Monoclinic HfMo2IrO8 from first principles

HfMo2IrO8 was built from HfRu2IrO8 (C2/m; itself made from IrO2 by substitution) by replacing Ru by Mo.

PBE: plane-wave DFT (Quantum ESPRESSO), gave the structure
PET-OMat-S: machine-learned potential, relaxed for itself
TPSS: meta-GGA DFT (VASP), at the PBE geometry

Computing times, on virtual CPUs of a shared server
Method | k-points | One run
PBE (Quantum ESPRESSO) | 6×6×7 | 3 min on 16 CPUs
TPSS (VASP) | 6×6×7 | not given
PET-OMat-S | n/a | under 1 s on 1 CPU
One run is the wall time to compute the 12-atom cell from scratch, at fixed geometry with those k-points, plus any analysis of its bands, orbitals and charges, which differs between methods.

The density of states is a broadened average over interpolated bands, and can be 20% or more from the value at the Fermi level itself. PBE often misses the gap of magnetic compounds like this one. The spins were started parallel, and another order may lie lower.

Monoclinic, C2/m (No. 12), with a = 9.454 Å, b = 6.279 Å, c = 4.745 Å, β = 90.1°
O 8j (0.397, 0.253, 0.296), 4i (0.653, 0, 0.187), 4i (0.154, 0, 0.194)
Mo 4e (1/4, 1/4, 0)
Hf 2d (0, 1/2, 1/2)
Ir 2c (0, 0, 1/2)

At 0 K, PET-OMat-S finds almost no stiffness against one strain.

Property | Method and value
Formation energy (eV/atom) | PBE gives −1.936
Spin moment per atom (μB) | PBE gives 0.24, TPSS gives 0.25
Volume per atom (Å³) | PBE gives 11.74, PET-OMat-S gives 11.93
Density of states within 0.4 eV of E_F (states/eV per atom) | PBE gives 0.35, TPSS gives 0.28

It has no band gap in PBE, and the states at the Fermi level are mainly Mo d.